Relaxed structures: NbW3Te8

One point defect at a time was put into NbW3Te8: Te vacancy (site 3 of 8); Te vacancy (site 8 of 8). The perfect cell has 24 atoms. Its lattice was held, and the atoms relaxed.

NbW3Te8 (Pm), relaxed in r2SCAN+D3(BJ) (VASP):
{"group": "Pm", "cell": {"a": 6.392, "b": 3.528, "c": 13.698, "beta": 93.37}, "sites": [["Nb", "1b", 0.0675, 0.5, 0.5144], ["Te", "1a", 0.1881, 0, 0.6615], ["Te", "1a", 0.3414, 0, 0.1096], ["Te", "1a", 0.6582, 0, 0.856], ["Te", "1a", 0.7994, 0, 0.4017], ["Te", "1b", 0.1653, 0.5, 0.905], ["Te", "1b", 0.3162, 0.5, 0.3567], ["Te", "1b", 0.6824, 0.5, 0.6119], ["Te", "1b", 0.8487, 0.5, 0.1581], ["W", "1a", 0.4258, 0, 0.5017], ["W", "1a", 0.9314, 0, 0.0152], ["W", "1b", 0.5757, 0.5, 0.9988]]}

NbW3Te8 (Pm), relaxed in rev-vdW-DF2 (VASP):
{"group": "Pm", "cell": {"a": 6.398, "b": 3.527, "c": 13.692, "beta": 93.54}, "sites": [["Nb", "1a", 0.0678, 0, 0.5145], ["Te", "1a", 0.1648, 0, 0.9041], ["Te", "1a", 0.3142, 0, 0.3546], ["Te", "1a", 0.6839, 0, 0.6127], ["Te", "1a", 0.8489, 0, 0.1604], ["Te", "1b", 0.1897, 0.5, 0.6631], ["Te", "1b", 0.3418, 0.5, 0.1107], ["Te", "1b", 0.6579, 0.5, 0.854], ["Te", "1b", 0.7988, 0.5, 0.4007], ["W", "1a", 0.5763, 0, 0.9986], ["W", "1b", 0.425, 0.5, 0.5013], ["W", "1b", 0.9308, 0.5, 0.0157]]}

A neutral Te vacancy (site 3 of 8) in NbW3Te8 (Pm), 24-atom cell, relaxed in r2SCAN+D3(BJ) (VASP):
23
Lattice="0 -7.0553 0 6.3894 -3.5277 0.1787 0.4234 3.5277 13.6919" pbc="T T T"
W 2.553 -1.764 0.09
W 0.281 -7.06 0.224
W 0.281 -3.523 0.224
Te 4.093 -7.045 1.659
Te 4.093 -3.538 1.659
Te 0.87 -5.292 2.186
Te 0.836 -1.764 2.205
Te 4.658 -1.764 5.022
Te 1.654 -3.574 5.481
Te 1.654 0.046 5.481
W 4.051 -7.016 6.991
W 4.051 -3.567 6.991
Nb 6.327 -5.291 7.146
Nb 6.33 -1.764 7.205
Te 2.463 -5.291 8.441
Te 2.508 -1.764 8.423
Te 5.641 -7.038 9.19
Te 5.641 -3.545 9.19
Te 2.404 -3.535 11.797
Te 2.404 0.007 11.797
Te 5.555 -1.764 12.541
Te 5.552 -5.291 12.557
W 2.975 -1.764 13.758

A neutral Te vacancy (site 3 of 8) in NbW3Te8 (Pm), 24-atom cell, relaxed in rev-vdW-DF2 (VASP):
23
Lattice="0 -7.054 0 6.3956 -3.527 0.1882 0.4443 3.527 13.685" pbc="T T T"
W 2.554 -1.763 0.089
W 0.288 -7.059 0.229
W 0.288 -3.522 0.229
Te 4.1 -7.044 1.677
Te 4.1 -3.537 1.677
Te 0.877 -5.29 2.214
Te 0.84 -1.763 2.234
Te 4.676 -1.763 5.01
Te 1.667 -3.578 5.469
Te 1.667 0.051 5.469
W 4.08 -6.989 6.984
W 4.08 -3.592 6.984
Nb 6.332 -5.29 7.149
Nb 6.343 -1.763 7.216
Te 2.512 -1.763 8.402
Te 2.459 -5.29 8.462
Te 5.645 -7.036 9.219
Te 5.645 -3.545 9.219
Te 2.428 -3.533 11.764
Te 2.428 0.006 11.764
Te 5.581 -5.29 12.548
Te 5.584 -1.763 12.531
W 2.997 -1.763 13.751

A neutral Te vacancy (site 8 of 8) in NbW3Te8 (Pm), 24-atom cell, relaxed in r2SCAN+D3(BJ) (VASP):
23
Lattice="0 -7.0553 0 6.3894 -3.5277 0.1787 0.4234 3.5277 13.6919" pbc="T T T"
W 2.706 -1.764 0.089
W 0.434 -7.06 0.247
W 0.434 -3.523 0.247
Te 4.243 -7.052 1.639
Te 4.243 -3.531 1.639
Te 1.049 -5.292 2.206
Te 1.029 -1.764 2.221
Te 4.655 -1.764 4.849
Te 4.497 -5.291 5.037
Te 1.481 -3.522 5.606
Te 1.481 -0.005 5.606
W 3.944 -7.239 6.859
W 3.944 -3.344 6.859
Nb 6.163 -1.764 7.174
Nb 6.104 -5.291 7.252
Te 2.303 -1.764 8.426
Te 5.403 -7.077 9.187
Te 5.403 -3.506 9.187
Te 2.531 -3.54 11.801
Te 2.531 0.012 11.801
Te 5.709 -5.291 12.547
Te 5.713 -1.764 12.548
W 3.128 -1.764 13.756

A neutral Te vacancy (site 8 of 8) in NbW3Te8 (Pm), 24-atom cell, relaxed in rev-vdW-DF2 (VASP):
23
Lattice="0 -7.054 0 6.3956 -3.527 0.1882 0.4443 3.527 13.685" pbc="T T T"
W 2.708 -1.763 0.09
W 0.444 -7.059 0.257
W 0.444 -3.522 0.257
Te 4.251 -7.052 1.659
Te 4.251 -3.529 1.659
Te 1.06 -5.29 2.24
Te 1.039 -1.763 2.255
Te 4.669 -1.763 4.832
Te 4.514 -5.29 5.006
Te 1.485 -3.519 5.587
Te 1.485 -0.008 5.587
W 3.955 -7.225 6.863
W 3.955 -3.356 6.863
Nb 6.175 -1.763 7.181
Nb 6.108 -5.29 7.252
Te 2.302 -1.763 8.429
Te 5.417 -7.077 9.213
Te 5.417 -3.504 9.213
Te 2.554 -3.539 11.773
Te 2.554 0.012 11.773
Te 5.741 -5.29 12.541
Te 5.746 -1.763 12.542
W 3.151 -1.763 13.752
